Magnetic moments of Er2FeGa8 (P4/mmm)

The starting structure is Materials Project mp-1095585.

Method
VASP relaxed the atoms and the lattice in PBE, with PBE PAW potentials (Fe_pv, Ga_d, Er_3), a 520 eV cutoff, Gaussian smearing of 0.1 eV and 5×5×3 k-points along the computed cell's own vectors. The spins are collinear and spin–orbit coupling is left out, so no moment has an orbital part. An atom's moment is the part within a sphere round it, so the atoms' moments needn't add up to the cell's. In a test, such moments on V to Ni lay typically 0.2 to 0.4 μB from measured ordered moments. In a test, a search of spin orders like the one below ended with antiparallel spins for three in four known antiferromagnets, and with parallel ones for seven in eight ferromagnets.

Computing times, on virtual CPUs of a shared server
Method | k-points | Work | Runs | Total CPU time
PBE (VASP) | 5×5×3 | 1 cell of 22 atoms, relaxed | 8 | 7.2 h
A total includes any relaxation, mostly from another method's geometry, and further runs for band edges, spin states, other properties or references, whose cells and meshes can differ.

The 4f electrons of Er are frozen in the core, as in Er³⁺, so no computed moment includes theirs. By Hund's rules the free ion has 9 μB, from spin and orbit together, and a crystal's field can lower that. The PBE formation energy is against the pure elements, each relaxed by the same method, and has no fitted corrections. In a test on known compounds, such values lay typically 0.05 eV per atom from measured enthalpies, and over 0.18 in one case of ten. It doesn't show whether the crystal is stable against other compounds.

Structure
The crystal is tetragonal (P4/mmm). Its 22-atom cell in extended XYZ format, in Å:
22
Lattice="-4.2234 -4.2234 0 -4.2234 4.2234 0 0 0 -11.1199" pbc="T T T"
Fe 0 0 0
Fe -4.223 0 0
Ga -6.335 0 -1.297
Ga -4.223 -2.112 -1.297
Ga -6.335 0 -9.823
Ga -4.223 -2.112 -9.823
Ga -6.335 0 -5.56
Ga -4.223 -2.112 -5.56
Ga -2.112 -2.112 -3.401
Ga -2.112 -2.112 -7.719
Ga -2.112 0 -1.297
Ga -4.223 2.112 -1.297
Ga -2.112 0 -9.823
Ga -4.223 2.112 -9.823
Ga -2.112 0 -5.56
Ga -4.223 2.112 -5.56
Ga -2.112 2.112 -3.401
Ga -2.112 2.112 -7.719
Er 0 0 -3.405
Er 0 0 -7.715
Er -4.223 0 -3.405
Er -4.223 0 -7.715

Spin moments in μB, without the 4f electrons of Er, in the same order of atoms:
PBE: 0.98 −0.98 0.00 0.00 0.00 0.00 0.00 0.00 0.00 0.00 0.00 0.00 0.00 0.00 0.00 0.00 0.00 0.00 0.03 0.03 −0.03 −0.03

Results
Property | Method and value
Net spin moment of the 22-atom cell, without the 4f electrons of Er | PBE gives 0.00 μB
Formation energy | PBE gives −0.434 eV/atom
Volume | PBE gives 18.03 Å³ per atom

In PBE the state given has antiparallel spins that cancel, and no gap or one of under 0.1 eV. Its spins started with sizes of 3 μB on Fe. The cell was doubled to hold this order. The crystal was first relaxed from a start with parallel spins, and two other patterns of signs were then tried at that geometry. The lower lay 8 meV per atom of Fe below the first state, so it was relaxed in its turn and is the one given. The first had no atom with a moment of 0.1 μB or more, with a net moment of 0.00 μB for this cell. So small a difference leaves the true order open. The relaxation kept the symmetry of the atoms and their starting spins. Any distortions of under 0.02 Å were then averaged out.